Relaxed structures: MoAg

A uniaxial stress strained MoAg along [001]. Positive strain is tensile. Indices refer to the conventional cell of the ordered crystal (Cmmm). On the tetragonal axes of the simpler crystal in which Mo and Ag aren't told apart, [001] is of the type <110>. The atoms and the rest of the lattice relaxed, so that the only stress is the imposed one.

MoAg (Cmmm), unstable to distortion according to a learned potential, relaxed in PBE (VASP):
{"group": "Cmmm", "cell": {"a": 3.362, "b": 4.131, "c": 4.743}, "sites": [["Ag", "2c", 0, 0.5, 0.5], ["Mo", "2a", 0, 0, 0]]}

MoAg (Cmmm), -1% uniaxial strain along [001], relaxed in PBE (VASP):
{"group": "Cmmm", "cell": {"a": 3.399, "b": 4.111, "c": 4.695}, "sites": [["Ag", "2c", 0, 0.5, 0.5], ["Mo", "2a", 0, 0, 0]]}

MoAg (Cmmm), +1% uniaxial strain along [001], relaxed in PBE (VASP):
{"group": "Cmmm", "cell": {"a": 3.328, "b": 4.151, "c": 4.79}, "sites": [["Ag", "2c", 0, 0.5, 0.5], ["Mo", "2a", 0, 0, 0]]}

MoAg (Cmmm), +2% uniaxial strain along [001], relaxed in PBE (VASP):
{"group": "Cmmm", "cell": {"a": 3.289, "b": 4.175, "c": 4.838}, "sites": [["Ag", "2c", 0, 0.5, 0.5], ["Mo", "2a", 0, 0, 0]]}

MoAg (Cmmm), +2% uniaxial strain along [001], other dimensions held, relaxed in PBE (VASP):
{"group": "Cmmm", "cell": {"a": 3.363, "b": 4.131, "c": 4.838}, "sites": [["Ag", "2c", 0, 0.5, 0.5], ["Mo", "2a", 0, 0, 0]]}
